Computed properties of Zr3Ge2 (P4/mbm)

The starting structure is a calculated one from the Alexandria database (agm002152207).

Structure relaxed by r2SCAN in our DFT code. Relaxed separately: PBEsol (our DFT code), the machine-learned potential PET-OMat-S and the hybrid HSE06 (our DFT code).

Computing times, on virtual CPUs of a shared AMD EPYC server
Method | k-points | One run
r2SCAN (our DFT code) | 5×5×9 | 62 s on 1 CPU
r2SCAN (VASP) | 5×5×9 | not given
PBEsol (our DFT code) | 5×5×9 | 36 s on 1 CPU
r2SCAN+SOC (our DFT code) | 5×5×9 | 66 s on 2 CPUs
TM (VASP) | 5×5×9 | not given
HSE06 (our DFT code) | 5×5×9 | 68 s on 8 CPUs
PET-OMat-S | n/a | under 1 s on 1 CPU
One run is the wall time to compute the 10-atom cell from scratch, at fixed geometry with those k-points, plus any analysis of its bands, orbitals and charges, which differs between methods.

HSE06 tends to make a metal's bands too wide and its moments too large, so a GGA is often nearer to measurement. The density of states is a broadened average over interpolated bands, and can be 20% or more from the value at the Fermi level itself. The k-mesh alone can make changes of about 3% in the density of states, so its trend here is hardly resolved.

data_Zr3Ge2
_symmetry_space_group_name_H-M 'P4/mbm'
_symmetry_Int_Tables_number 127
_cell_length_a 7.215
_cell_length_b 7.215
_cell_length_c 3.745
_cell_angle_alpha 90
_cell_angle_beta 90
_cell_angle_gamma 90
loop_
_atom_site_label
_atom_site_fract_x
_atom_site_fract_y
_atom_site_fract_z
Ge1 0.1289 0.3711 0
Zr1 0 0 0
Zr2 0.329 0.171 0.5

At 0 K, PBEsol finds no imaginary vibration at the zone centre.

Property | Method and value
Formation energy (eV/atom) | r2SCAN gives −0.904, PBEsol gives −0.911, PET-OMat-S gives −0.832, HSE06 gives −0.931
Bulk modulus (GPa) | PBEsol gives 135, PET-OMat-S gives 118, HSE06 gives 134
Density of states within 0.4 eV of E_F (states/eV per atom) | r2SCAN gives 0.69, PBEsol gives 0.71, HSE06 gives 0.59
Shear modulus (GPa) | PBEsol gives 88, PET-OMat-S gives 75, HSE06 gives 92